Relaxed structures: AlInAs2

A uniaxial stress strained AlInAs2 along [110]. Positive strain is tensile. Indices refer to the conventional cell of the ordered crystal (P-4m2). The atoms and the rest of the lattice relaxed, so that the only stress is the imposed one.

AlInAs2 (P-4m2), -0.8% uniaxial strain along [110], relaxed in PBEsol (VASP):
{"group": "C222", "cell": {"a": 5.833, "b": 5.896, "c": 5.892}, "sites": [["Al", "2d", 0, 0, 0.5], ["As", "4k", 0.25, 0.25, 0.7294], ["In", "2b", 0, 0.5, 0]]}

AlInAs2 (P-4m2), +0.8% uniaxial strain along [110], relaxed in PBEsol (VASP):
{"group": "C222", "cell": {"a": 5.864, "b": 5.927, "c": 5.857}, "sites": [["Al", "2a", 0, 0, 0], ["As", "4k", 0.25, 0.25, 0.7708], ["In", "2c", 0, 0.5, 0.5]]}

AlInAs2 (P-4m2), +1.6% uniaxial strain along [110], relaxed in PBEsol (VASP):
{"group": "C222", "cell": {"a": 5.849, "b": 5.974, "c": 5.841}, "sites": [["Al", "2a", 0, 0, 0], ["As", "4k", 0.25, 0.25, 0.7709], ["In", "2c", 0, 0.5, 0.5]]}

AlInAs2 (P-4m2), +1.6% uniaxial strain along [110], other dimensions held, relaxed in PBEsol (VASP):
{"group": "C222", "cell": {"a": 5.88, "b": 5.974, "c": 5.874}, "sites": [["Al", "2a", 0, 0, 0], ["As", "4k", 0.25, 0.25, 0.7707], ["In", "2c", 0, 0.5, 0.5]]}
